Relaxed structures: Sn2GeSi

In Sn2GeSi, one Ge atom in 8 (site 2 of 2) was replaced by Al or In. All runs used one cell of 32 atoms, in which the atoms and the lattice relaxed.

Sn2GeSi (P3m1), relaxed in PBEsol (GPAW):
{"group": "P3m1", "cell": {"a": 4.271, "c": 14.002}, "sites": [["Ge", "1c", "2/3", "1/3", 0.0328], ["Ge", "1c", "2/3", "1/3", 0.2091], ["Si", "1a", 0, 0, 0.7828], ["Si", "1c", "2/3", "1/3", 0.5359], ["Sn", "1a", 0, 0, 0.2735], ["Sn", "1a", 0, 0, 0.4753], ["Sn", "1a", 0, 0, 0.9685], ["Sn", "1c", "2/3", "1/3", 0.7222]]}

Al substituting for Ge (site 2 of 2) in Sn2GeSi (P3m1), 1 in 8, relaxed in PBEsol (GPAW):
{"group": "P3m1", "cell": {"a": 8.509, "c": 14.106}, "sites": [["Al", "1a", 0, 0, 0.9615], ["Ge", "1a", 0, 0, 0.7883], ["Ge", "3d", 0.0018, 0.5009, 0.7928], ["Ge", "3d", 0.0048, 0.5024, 0.9678], ["Si", "1a", 0, 0, 0.4639], ["Si", "1c", "2/3", "1/3", 0.2149], ["Si", "3d", 0.1675, 0.335, 0.2177], ["Si", "3d", 0.5008, 0.0016, 0.4634], ["Sn", "1a", 0, 0, 0.2788], ["Sn", "1c", "2/3", "1/3", 0.0301], ["Sn", "1c", "2/3", "1/3", 0.527], ["Sn", "1c", "2/3", "1/3", 0.728], ["Sn", "3d", 0.1645, 0.329, 0.0342], ["Sn", "3d", 0.1667, 0.3333, 0.7238], ["Sn", "3d", 0.1674, 0.3348, 0.5239], ["Sn", "3d", 0.5008, 0.0015, 0.2789]]}

In substituting for Ge (site 2 of 2) in Sn2GeSi (P3m1), 1 in 8, relaxed in PBEsol (GPAW):
{"group": "P3m1", "cell": {"a": 8.538, "c": 14.165}, "sites": [["Ge", "1a", 0, 0, 0.7791], ["Ge", "3d", 0.0018, 0.5009, 0.7924], ["Ge", "3d", 0.0035, 0.5018, 0.9672], ["In", "1a", 0, 0, 0.9592], ["Si", "1a", 0, 0, 0.4641], ["Si", "1c", "2/3", "1/3", 0.2149], ["Si", "3d", 0.1682, 0.3364, 0.2198], ["Si", "3d", 0.5014, 0.0028, 0.4637], ["Sn", "1a", 0, 0, 0.2787], ["Sn", "1c", "2/3", "1/3", 0.0304], ["Sn", "1c", "2/3", "1/3", 0.5282], ["Sn", "1c", "2/3", "1/3", 0.729], ["Sn", "3d", 0.1679, 0.3358, 0.5228], ["Sn", "3d", 0.1683, 0.3365, 0.7222], ["Sn", "3d", 0.1694, 0.3388, 0.0373], ["Sn", "3d", 0.5014, 0.0028, 0.28]]}
